Crystal record: Ta2W2MoN5 (P3m1)

The starting structure is that of WN (P-6m2), with 2/5 of the W replaced by Ta and 1/5 of the W replaced by Mo in one ordered arrangement.

PBEsol: plane-wave DFT (VASP), gave the structure
PET-MAD-S 1.6: machine-learned potential, relaxed for itself

Computing times, on virtual CPUs of a shared server
Method | k-points | One run
PBEsol (VASP) | 13×13×2 | 3.8 min on 1 CPU
TPSS (VASP) | 13×13×2 | 5.7 min on 4 CPUs
PET-MAD-S 1.6 | n/a | under 1 s on 1 CPU
One run is the wall time to compute the 10-atom cell from scratch, at fixed geometry with those k-points, plus any analysis of its bands, orbitals and charges, which differs between methods.

The density of states is a broadened average over interpolated bands, and can be 20% or more from the value at the Fermi level itself. A review of the runs doubts the density of states from PBEsol (VASP) and TPSS (VASP), as the k-mesh, or the interpolation on it, may be too coarse.

The crystal is trigonal, P3m1 (No. 156), with a = 2.885 Å, c = 14.274 Å. Its sites are N 1a (0, 0, 0.0015), 1a (0, 0, 0.7985), 1a (0, 0, 0.6024), 1a (0, 0, 0.3999), 1a (0, 0, 0.1980); Mo 1b (1/3, 2/3, 0.5010); Ta 1b (1/3, 2/3, 0.8993), 1b (1/3, 2/3, 0.3012); W 1b (1/3, 2/3, 0.6981), 1b (1/3, 2/3, 0.1001).

Property | PBEsol | PET-MAD-S 1.6
Formation energy (eV/atom) | −0.752 | −0.669
Volume per atom (Å³) | 10.29 | 10.39
Bulk modulus (GPa) | n/a | 288
Density of states at E_F (states/eV per atom) | 0.39 | n/a

It has no band gap in PBEsol, and the states at the Fermi level are mainly W d, Mo d and Ta d.

At 0 K, PET-MAD-S 1.6 finds no imaginary vibration in a supercell of 40 atoms.